HfZrCr4 (P-3m1)

HfZrCr4 was built from HfTiFe4 (P-3m1) by replacing Ti by Zr, then replacing Fe by Cr.

r2SCAN: meta-GGA DFT (our DFT code), gave the structure
HSE06: hybrid DFT (our DFT code), relaxed for itself
PBEsol: plane-wave DFT (our DFT code), relaxed for itself

Computing times, on virtual CPUs of a shared AMD EPYC server
Method | k-points | One run
r2SCAN (our DFT code) | 7×7×4 | 54 s on 1 CPU
PBEsol (our DFT code) | 7×7×4 | 26 s on 1 CPU
OFR2 (VASP) | 7×7×4 | not given
r2SCAN (our DFT code, second run) | 7×7×4 | 36 s on 1 CPU
HISS (our DFT code) | 7×7×4 | 83 s on 8 CPUs
HSE06 (our DFT code) | 7×7×4 | 67 s on 8 CPUs
PBEsol+DMFT (w2dynamics) | 8×8×4 | not given
One run is the wall time to compute the 12-atom cell from scratch, at fixed geometry with those k-points, plus any analysis of its bands, orbitals and charges, which differs between methods. DMFT's k-points and times are for primitive cells, which can have fewer atoms, and one run covers its bands and all the iterations of its loop.

The properties listed below are for a state with no moment on Cr. HSE06 tends to make a metal's bands too wide and its moments too large, so a GGA is often nearer to measurement. The density of states is a broadened average over interpolated bands, and can be 20% or more from the value at the Fermi level itself.

Property | r2SCAN | HSE06 | PBEsol
Formation energy (eV/atom) | 0.155 | 0.745 | −0.052
Volume per atom (Å³) | 14.81 | 14.60 | 14.48
Density of states within 0.4 eV of E_F (states/eV per atom) | 0.81 | 0.55 | 0.88
Highest phonon at Γ (cm⁻¹) | n/a | n/a | 341

It has no band gap in r2SCAN, and the states at the Fermi level are mainly Cr d. It has none in HISS or HSE06 either. Dynamical mean-field theory (PBEsol+DMFT in w2dynamics; U = 4.5 eV and J = 0.7 eV on Cr d) describes the paramagnet at 600 K. Such results depend on U and J. The paramagnet is a Fermi liquid. It has a mass enhancement of 1.3 and no large unscreened d moment.

At 0 K, PBEsol finds no imaginary vibration at the zone centre. In r2SCAN it is unstable against its elements.

The crystal is trigonal (P-3m1). Its primitive cell in fractional coordinates:
a, b, c = 5.044, 5.044, 8.066 Å; α, β, γ = 90°, 90°, 120°
Zr 0.3333 0.6667 0.4396
Zr 0.6667 0.3333 0.5604
Cr 0 0 0
Cr 0 0 0.5
Cr 0.1678 0.8322 0.7524
Cr 0.8322 0.1678 0.2476
Cr 0.1678 0.3357 0.7524
Cr 0.8322 0.6643 0.2476
Cr 0.6643 0.8322 0.7524
Cr 0.3357 0.1678 0.2476
Hf 0.3333 0.6667 0.0598
Hf 0.6667 0.3333 0.9402